Relaxed structures: Fe3Sn

In Fe3Sn, one Fe atom in 18 was replaced by Cd or In. All runs used one cell of 24 atoms, in which the atoms and the lattice relaxed.

Cd substituting for Fe in Fe3Sn (P63/mmc), 1 in 18, spin-polarized, relaxed in r2SCAN:
24
Lattice="5.5506 0 4.3738 -2.7802 4.817 4.38 -2.7802 -4.817 4.38" pbc="T T T"
Fe 1.219 -0.672 3.236
Fe -1.329 -0.702 3.271
Fe 0.014 1.462 3.293
Sn 2.862 -1.602 5.441
Fe -1.261 0.754 5.426
Fe -1.533 -4.107 5.466
Sn -2.87 -1.602 5.504
Cd -0.004 -1.64 5.472
Fe 4.355 0.698 5.514
Fe 1.253 0.754 5.519
Sn -0.004 3.214 5.472
Fe -2.739 3.383 5.458
Sn -2.8 1.56 7.533
Fe 1.537 4.113 7.649
Fe 2.771 -3.348 7.659
Fe -4.325 -0.704 7.676
Fe -1.227 -0.672 7.709
Fe 1.321 -0.702 7.674
Fe -0.022 1.462 7.652
Sn 2.771 1.636 7.659
Sn 0.012 -3.257 7.792
Fe 1.187 0.698 9.804
Fe -0.05 -1.434 9.867
Fe -1.255 0.71 9.859

Cd substituting for Fe in Fe3Sn (P63/mmc), 1 in 18, spin-polarized, relaxed in PBEsol:
24
Lattice="5.4316 0 4.3011 -2.7126 4.6741 4.297 -2.7126 -4.6741 4.297" pbc="T T T"
Fe -1.259 -0.697 3.177
Fe 1.236 -0.7 3.163
Fe 0.018 1.419 3.226
Sn 2.808 -1.535 5.347
Fe -1.269 0.77 5.319
Fe -2.671 3.239 5.35
Fe -1.505 -3.972 5.368
Sn -2.803 -1.535 5.399
Cd 0.003 -1.534 5.373
Fe 4.238 0.705 5.408
Fe 1.274 0.77 5.427
Sn 0.003 3.124 5.373
Sn -2.721 1.499 7.405
Fe 2.718 -3.222 7.524
Fe -4.221 -0.694 7.533
Fe -0.013 1.419 7.52
Sn 2.718 1.566 7.524
Fe 1.513 3.98 7.51
Sn 0.014 -3.175 7.638
Fe -1.231 -0.7 7.583
Fe 1.265 -0.697 7.569
Fe 1.199 0.705 9.639
Fe -0.036 -1.435 9.693
Fe -1.202 0.702 9.675

Cd substituting for Fe in Fe3Sn (P63/mmc), 1 in 18, spin-polarized, relaxed in r2SCAN+rVV10:
24
Lattice="5.5185 0 4.36 -2.7645 4.788 4.3666 -2.7645 -4.788 4.3666" pbc="T T T"
Fe 1.22 -0.675 3.225
Fe -1.326 -0.702 3.261
Fe 0.015 1.459 3.282
Fe -1.519 -4.08 5.45
Sn 2.844 -1.591 5.422
Fe -1.263 0.753 5.411
Fe -2.724 3.353 5.441
Sn -2.853 -1.591 5.489
Cd -0.004 -1.624 5.456
Fe 4.325 0.697 5.497
Fe 1.254 0.753 5.501
Sn -0.004 3.192 5.456
Sn -2.785 1.552 7.513
Fe 2.755 -3.318 7.636
Fe -0.024 1.459 7.629
Sn 2.755 1.625 7.636
Fe 1.523 4.085 7.623
Fe -4.296 -0.703 7.655
Fe -1.229 -0.675 7.687
Fe 1.317 -0.702 7.651
Sn 0.012 -3.236 7.765
Fe -0.049 -1.435 9.837
Fe -1.254 0.708 9.828
Fe 1.185 0.697 9.774

In substituting for Fe in Fe3Sn (P63/mmc), 1 in 18, spin-polarized, relaxed in r2SCAN:
24
Lattice="5.5733 0 4.3672 -2.7919 4.832 4.3738 -2.7919 -4.832 4.3738" pbc="T T T"
Fe 1.166 -0.645 3.194
Fe -1.374 -0.727 3.273
Fe 0.017 1.489 3.294
Sn 2.903 -1.61 5.412
Fe -1.265 0.771 5.381
Fe -2.728 3.36 5.436
Fe -1.482 -4.084 5.457
Sn -2.911 -1.61 5.517
In -0.004 -1.603 5.464
Fe 4.446 0.656 5.529
Fe 1.257 0.771 5.548
Sn -0.004 3.232 5.464
Sn -2.823 1.544 7.477
Fe 2.782 -3.357 7.648
Fe -0.026 1.489 7.635
Sn 2.782 1.63 7.648
Fe 1.556 4.126 7.608
Fe -4.356 -0.706 7.695
Fe 1.366 -0.727 7.656
Fe -1.174 -0.645 7.735
Sn 0.022 -3.288 7.826
Fe -1.319 0.748 9.846
Fe 1.119 0.656 9.767
Fe -0.073 -1.472 9.867

In substituting for Fe in Fe3Sn (P63/mmc), 1 in 18, spin-polarized, relaxed in PBEsol:
24
Lattice="5.4613 0 4.3041 -2.7288 4.6647 4.3017 -2.7288 -4.6647 4.3017" pbc="T T T"
Fe -1.275 -0.71 3.183
Fe 1.243 -0.714 3.155
Fe 0.025 1.405 3.238
Sn 2.853 -1.535 5.34
Fe -1.303 0.791 5.312
Fe -1.485 -3.938 5.374
Sn -2.85 -1.535 5.417
In 0.002 -1.458 5.378
Fe 4.297 0.685 5.417
Fe 1.306 0.791 5.444
Sn 0.002 3.121 5.378
Fe -2.671 3.228 5.356
Sn -2.744 1.477 7.395
Fe 2.732 -3.206 7.53
Fe -0.022 1.405 7.518
Sn 2.732 1.554 7.53
Fe 1.531 3.971 7.507
Fe -4.257 -0.694 7.551
Fe -1.24 -0.714 7.601
Fe 1.278 -0.71 7.573
Sn 0.018 -3.188 7.663
Fe 1.167 0.685 9.644
Fe -0.054 -1.437 9.702
Fe -1.241 0.726 9.684

In substituting for Fe in Fe3Sn (P63/mmc), 1 in 18, spin-polarized, relaxed in r2SCAN+rVV10:
24
Lattice="5.544 0 4.3538 -2.7757 4.804 4.3584 -2.7757 -4.804 4.3584" pbc="T T T"
Fe 1.164 -0.648 3.18
Fe -1.373 -0.731 3.26
Fe 0.018 1.486 3.284
Fe -1.462 -4.056 5.438
In -0.003 -1.58 5.446
Sn 2.886 -1.598 5.389
Fe -1.268 0.775 5.362
Sn -0.003 3.213 5.446
Fe -2.713 3.325 5.418
Sn -2.893 -1.598 5.503
Fe 4.424 0.653 5.51
Fe 1.262 0.775 5.531
Sn -2.806 1.534 7.456
Fe 2.769 -3.324 7.623
Fe 1.367 -0.731 7.632
Fe -0.025 1.486 7.608
Sn 2.769 1.619 7.623
Fe 1.547 4.1 7.578
Fe -4.329 -0.704 7.673
Fe -1.17 -0.648 7.712
Sn 0.024 -3.27 7.795
Fe 1.114 0.653 9.736
Fe -0.069 -1.479 9.833
Fe -1.32 0.748 9.813
